Relaxed structures: Li2MnTeO6

One point defect at a time was put into Li2MnTeO6: O vacancy (site 2 of 3); O vacancy (site 3 of 3); H interstitial. The perfect cell has 30 atoms. Its lattice was held, and the atoms relaxed.

Li2MnTeO6 (C2), spin-polarized, relaxed in r2SCAN:
{"group": "C2", "cell": {"a": 5.141, "b": 8.564, "c": 5.25, "beta": 112.44}, "sites": [["Li", "2a", 0, 0.3775, 0], ["Li", "2a", 0, 0.9995, 0], ["Mn", "2b", 0, 0.5404, 0.5], ["O", "4c", 0.1979, 0.3735, 0.7293], ["O", "4c", 0.2196, 0.1813, 0.2749], ["O", "4c", 0.2255, 0.5502, 0.2832], ["Te", "2b", 0, 0.1988, 0.5]]}

Li2MnTeO6 (C2), spin-polarized, relaxed in PBEsol:
{"group": "C2", "cell": {"a": 5.147, "b": 8.581, "c": 5.27, "beta": 112.67}, "sites": [["Li", "2a", 0, 0.0005, 0], ["Li", "2a", 0, 0.3772, 0], ["Mn", "2b", 0, 0.5402, 0.5], ["O", "4c", 0.198, 0.3746, 0.7303], ["O", "4c", 0.2205, 0.1805, 0.2744], ["O", "4c", 0.222, 0.5496, 0.2833], ["Te", "2b", 0, 0.1987, 0.5]]}

A neutral O vacancy (site 2 of 3) in Li2MnTeO6 (C2), 30-atom cell, spin-polarized, relaxed in r2SCAN (doubtful: a reported test of magnetic order or of stability may not show what is said of it):
29
Lattice="0.6023 -4.2818 4.8478 0.6023 4.2818 4.8478 -7.1086 0 4.9044" pbc="T T T"
O -0.12 -2.66 3.514
O -0.071 0.455 3.489
O -3.046 -1.04 3.629
Li 0.366 -0.948 4.708
Li -1.641 0.45 4.692
Li -3.188 -1.185 5.625
O -1.205 -0.929 6.103
O -1.591 -3.876 6.191
O -4.049 -2.727 6.257
O -6.201 -1.068 6.272
O -4.041 0.464 6.333
O -1.498 1.659 6.252
Te -0.365 -2.593 7.021
Te -5.663 -2.606 7.324
Mn -0.521 0.361 7.315
Mn -3.025 -3.901 7.363
Mn -5.578 0.278 7.407
Te -3.061 1.78 7.359
O -1.915 -2.663 8.255
O 0.135 -1.066 8.292
O -4.667 -3.817 8.398
O -2.12 0.467 8.392
O -4.696 1.599 8.42
O -5.037 -1.095 8.477
Li -5.703 3.207 9.139
Li -3.806 -0.017 9.678
Li -1.188 -1.038 9.77
O -3.094 -1.058 11.13
O -6.059 0.429 11.116

A neutral O vacancy (site 2 of 3) in Li2MnTeO6 (C2), 30-atom cell, spin-polarized, relaxed in PBEsol (doubtful: a reported test of magnetic order or of stability may not show what is said of it):
29
Lattice="0.5904 -4.2904 4.8569 0.5904 4.2904 4.8569 -7.1291 0 4.9335" pbc="T T T"
O -0.136 -2.677 3.523
O -0.06 0.46 3.496
O -3.057 -1.028 3.652
Li 0.349 -0.957 4.708
Li -1.641 0.46 4.702
Li -3.213 -1.181 5.655
O -1.229 -0.916 6.11
O -1.636 -3.894 6.205
O -4.066 -2.74 6.277
O -6.216 -1.054 6.307
O -1.51 1.665 6.268
O -4.081 0.462 6.366
Te -0.388 -2.6 7.026
Mn -0.545 0.357 7.327
Mn -3.05 -3.909 7.387
Te -5.692 -2.619 7.352
Te -3.078 1.789 7.385
Mn -5.587 0.267 7.46
O -1.944 -2.673 8.272
O 0.112 -1.063 8.304
O -4.676 -3.833 8.428
O -2.126 0.461 8.413
O -5.069 -1.099 8.526
O -4.725 1.594 8.461
Li -5.729 3.214 9.171
Li -3.825 -0.006 9.709
Li -1.204 -1.041 9.787
O -6.117 0.425 11.149
O -3.138 -1.051 11.165

A neutral O vacancy (site 3 of 3) in Li2MnTeO6 (C2), 30-atom cell, spin-polarized, relaxed in r2SCAN (doubtful: a reported test of magnetic order or of stability may not show what is said of it):
29
Lattice="0.6023 -4.2818 4.8478 0.6023 4.2818 4.8478 -7.1086 0 4.9044" pbc="T T T"
O -0.09 -2.673 3.528
O -0.201 0.456 3.545
Li -1.263 -1.175 4.199
Li 0.406 -4.27 4.976
O -1.426 -3.806 6.213
O -1.05 -1.043 6.151
O -1.299 1.712 6.188
O -3.991 -2.603 6.29
O -6.086 -0.989 6.303
Te -3.094 1.611 7.001
Mn -0.465 0.421 7.218
Mn -3.034 -3.94 7.29
Te -0.525 -2.489 7.291
Te -5.573 -2.525 7.384
Mn -5.731 0.368 7.6
O -2.538 3.081 8.228
O -2.042 0.478 8.261
O -4.588 -3.822 8.411
O -2.081 -2.695 8.371
O 0.098 -1.03 8.383
O -4.994 -1.059 8.54
O -4.67 1.545 8.481
Li -4.165 3.092 9.526
Li -3.49 0.438 9.572
Li -1.413 -1.058 9.678
Li -5.139 -1.159 10.512
O -3.089 -0.923 10.9
O -5.957 -2.722 11.225
O -5.912 0.478 11.175

A neutral O vacancy (site 3 of 3) in Li2MnTeO6 (C2), 30-atom cell, spin-polarized, relaxed in PBEsol (doubtful: a reported test of magnetic order or of stability may not show what is said of it):
29
Lattice="0.5904 -4.2904 4.8569 0.5904 4.2904 4.8569 -7.1291 0 4.9335" pbc="T T T"
O -0.105 -2.685 3.542
O -0.196 0.457 3.555
Li -1.269 -1.172 4.2
Li 0.391 -4.258 4.984
O -1.464 -3.818 6.227
O -1.071 -1.033 6.163
O -1.312 1.706 6.207
O -4.008 -2.613 6.312
O -6.104 -0.979 6.327
Te -3.122 1.617 7.028
Mn -0.49 0.421 7.239
Mn -3.057 -3.948 7.312
Te -0.546 -2.493 7.307
Te -5.601 -2.534 7.413
Mn -5.756 0.362 7.629
O -2.057 0.476 8.286
O -2.561 3.096 8.256
O -4.595 -3.835 8.441
O -2.112 -2.712 8.396
O 0.074 -1.022 8.407
O -4.698 1.541 8.51
O -5.02 -1.05 8.572
Li -3.502 0.443 9.602
Li -4.195 3.097 9.554
Li -1.434 -1.074 9.711
Li -5.179 -1.158 10.556
O -3.125 -0.918 10.929
O -5.969 0.472 11.216
O -5.986 -2.738 11.26

A neutral H interstitial in Li2MnTeO6 (C2), 30-atom cell, spin-polarized, relaxed in r2SCAN:
31
Lattice="0.6023 -4.2818 4.8478 0.6023 4.2818 4.8478 -7.1086 0 4.9044" pbc="T T T"
O 0.103 -2.764 3.485
O -0.011 0.425 3.547
O -3.013 -1.09 3.631
Li 0.588 -1.282 4.852
Li -1.915 -0.016 4.902
Li -4.432 -1.014 4.999
O -0.949 -1.156 6.18
O -6.079 -1.098 6.217
O -1.367 -3.918 6.308
O -3.857 -2.666 6.287
O -3.991 0.451 6.295
O -1.44 1.513 6.288
Mn -2.942 -3.963 7.346
Te -0.407 -2.605 7.316
Te -5.453 -2.543 7.333
Mn -5.549 0.354 7.35
Mn -0.485 0.289 7.393
Te -3.008 1.689 7.389
O -4.579 -3.891 8.354
O -1.959 -2.76 8.441
O 0.171 -1.132 8.448
O -4.653 1.617 8.406
O -4.945 -1.068 8.459
O -2.22 0.42 8.527
Li -6.345 4.25 9.646
Li -3.794 -0.05 9.696
Li -1.326 -1.115 9.832
H -6.046 1.036 10.124
O -5.702 0.493 10.861
O -5.951 -2.763 11.106
O -2.926 -1.096 11.102

A neutral H interstitial in Li2MnTeO6 (C2), 30-atom cell, spin-polarized, relaxed in PBEsol:
31
Lattice="0.5904 -4.2904 4.8569 0.5904 4.2904 4.8569 -7.1291 0 4.9335" pbc="T T T"
O 0.08 -2.779 3.491
O 0.008 0.435 3.575
O -3.026 -1.083 3.651
Li 0.592 -1.292 4.873
Li -1.933 -0.009 4.919
Li -4.453 -1.025 5.018
O -6.105 -1.087 6.243
O -0.964 -1.141 6.201
O -1.401 -3.927 6.33
O -3.876 -2.687 6.301
O -4.025 0.446 6.319
O -1.444 1.508 6.301
Te -0.425 -2.611 7.34
Mn -2.967 -3.97 7.372
Te -5.484 -2.553 7.355
Mn -5.57 0.349 7.385
Mn -0.505 0.288 7.408
Te -3.025 1.695 7.408
O -4.596 -3.905 8.382
O -4.669 1.601 8.449
O -1.989 -2.771 8.472
O -4.974 -1.068 8.493
O 0.147 -1.115 8.471
O -2.202 0.417 8.542
Li -3.822 -0.027 9.725
Li -6.37 4.275 9.684
Li -1.349 -1.107 9.857
H -6.13 1.018 10.136
O -5.768 0.485 10.895
O -5.982 -2.776 11.149
O -2.952 -1.087 11.126

A neutral H interstitial in Li2MnTeO6 (C2), 30-atom cell, spin-polarized, relaxed in HSE06:
31
Lattice="0.5847 -4.2685 4.8653 0.5847 4.2685 4.8653 -7.1222 0 4.9497" pbc="T T T"
O 0.094 -2.76 3.481
O -0.042 0.434 3.548
O -3.042 -1.08 3.652
Li -1.84 -0.003 4.865
Li -4.331 -1.041 5.128
O -0.978 -1.147 6.211
O -3.895 -2.647 6.347
O -6.103 -1.09 6.268
O -1.499 1.512 6.336
O -1.424 -3.895 6.358
O -4.05 0.466 6.355
Te -0.45 -2.591 7.341
Mn -2.983 -3.943 7.397
Te -5.492 -2.53 7.373
Mn -0.536 0.293 7.43
Mn -5.595 0.357 7.403
Te -3.059 1.693 7.432
O -4.616 -3.863 8.39
O -4.695 1.614 8.445
O -1.986 -2.749 8.471
O -4.994 -1.061 8.5
O 0.122 -1.127 8.471
O -2.268 0.435 8.56
Li -6.278 4.187 9.627
Li -3.797 -0.084 9.717
Li -6.526 -1.322 9.837
Li -1.305 -1.125 9.931
H -6.065 1.03 10.178
O -5.751 0.503 10.934
O -6.016 -2.755 11.187
O -2.977 -1.084 11.172
